Relaxed structures: CoNiInSb

Biaxial strain was applied to CoNiInSb in the (100) plane. Positive strain is tensile. Indices refer to the conventional cell of the ordered crystal (Pmma). The atoms and the rest of the lattice relaxed, so that the only stress is the imposed one.

CoNiInSb (Pmma), spin-polarized, relaxed in LDA (our DFT code) (doubtful):
{"group": "Pmma", "cell": {"a": 5.034, "b": 3.877, "c": 6.623}, "sites": [["Co", "2a", 0, 0, 0], ["In", "2f", 0.25, 0.5, 0.1602], ["Ni", "2d", 0, 0.5, 0.5], ["Sb", "2e", 0.25, 0, 0.6733]]}

CoNiInSb (Pmma), -3% biaxial strain in the (100) plane, spin-polarized, relaxed in PBEsol (VASP):
{"group": "Pmma", "cell": {"a": 5.206, "b": 3.83, "c": 6.591}, "sites": [["Co", "2a", 0, 0, 0], ["In", "2f", 0.25, 0.5, 0.1603], ["Ni", "2d", 0, 0.5, 0.5], ["Sb", "2e", 0.25, 0, 0.6748]]}

CoNiInSb (Pmma), -3% biaxial strain in the (100) plane, spin-polarized, relaxed in LDA (our DFT code):
{"group": "Pmma", "cell": {"a": 5.233, "b": 3.759, "c": 6.42}, "sites": [["Co", "2a", 0, 0, 0], ["In", "2f", 0.25, 0.5, 0.1593], ["Ni", "2d", 0, 0.5, 0.5], ["Sb", "2e", 0.25, 0, 0.6735]]}

CoNiInSb (Pmma), -1.5% biaxial strain in the (100) plane, spin-polarized, relaxed in PBEsol (VASP):
{"group": "Pmma", "cell": {"a": 5.087, "b": 3.89, "c": 6.693}, "sites": [["Co", "2a", 0, 0, 0], ["In", "2f", 0.25, 0.5, 0.162], ["Ni", "2d", 0, 0.5, 0.5], ["Sb", "2e", 0.25, 0, 0.6733]]}

CoNiInSb (Pmma), -1.5% biaxial strain in the (100) plane, spin-polarized, relaxed in LDA (our DFT code) (doubtful):
{"group": "Pmma", "cell": {"a": 5.136, "b": 3.817, "c": 6.52}, "sites": [["Co", "2a", 0, 0, 0], ["In", "2f", 0.25, 0.5, 0.1592], ["Ni", "2d", 0, 0.5, 0.5], ["Sb", "2e", 0.25, 0, 0.6737]]}

CoNiInSb (Pmma), +1.5% biaxial strain in the (100) plane, spin-polarized, relaxed in PBEsol (VASP):
{"group": "Pmma", "cell": {"a": 4.914, "b": 4.008, "c": 6.897}, "sites": [["Co", "2a", 0, 0, 0], ["In", "2f", 0.25, 0.5, 0.1638], ["Ni", "2d", 0, 0.5, 0.5], ["Sb", "2e", 0.25, 0, 0.6721]]}

CoNiInSb (Pmma), +1.5% biaxial strain in the (100) plane, spin-polarized, relaxed in LDA (our DFT code):
{"group": "Pmma", "cell": {"a": 4.935, "b": 3.934, "c": 6.718}, "sites": [["Co", "2a", 0, 0, 0], ["In", "2f", 0.25, 0.5, 0.1617], ["Ni", "2d", 0, 0.5, 0.5], ["Sb", "2e", 0.25, 0, 0.6719]]}

CoNiInSb (Pmma), +3% biaxial strain in the (100) plane, spin-polarized, relaxed in PBEsol (VASP):
{"group": "Pmma", "cell": {"a": 4.854, "b": 4.067, "c": 6.999}, "sites": [["Co", "2a", 0, 0, 0], ["In", "2f", 0.25, 0.5, 0.1639], ["Ni", "2d", 0, 0.5, 0.5], ["Sb", "2e", 0.25, 0, 0.6723]]}

CoNiInSb (Pmma), +3% biaxial strain in the (100) plane, spin-polarized, relaxed in LDA (our DFT code):
{"group": "Pmma", "cell": {"a": 4.861, "b": 3.992, "c": 6.818}, "sites": [["Co", "2a", 0, 0, 0], ["In", "2f", 0.25, 0.5, 0.1623], ["Ni", "2d", 0, 0.5, 0.5], ["Sb", "2e", 0.25, 0, 0.6717]]}

CoNiInSb (Pmma), +3% biaxial strain in the (100) plane, other dimensions held, spin-polarized, relaxed in PBEsol (VASP):
{"group": "Pmma", "cell": {"a": 4.986, "b": 4.067, "c": 6.999}, "sites": [["Co", "2a", 0, 0, 0], ["In", "2f", 0.25, 0.5, 0.1637], ["Ni", "2d", 0, 0.5, 0.5], ["Sb", "2e", 0.25, 0, 0.6726]]}

CoNiInSb (Pmma), +3% biaxial strain in the (100) plane, other dimensions held, spin-polarized, relaxed in LDA (our DFT code):
{"group": "Pmma", "cell": {"a": 5.039, "b": 3.992, "c": 6.818}, "sites": [["Co", "2a", 0, 0, 0], ["In", "2f", 0.25, 0.5, 0.1613], ["Ni", "2d", 0, 0.5, 0.5], ["Sb", "2e", 0.25, 0, 0.6728]]}
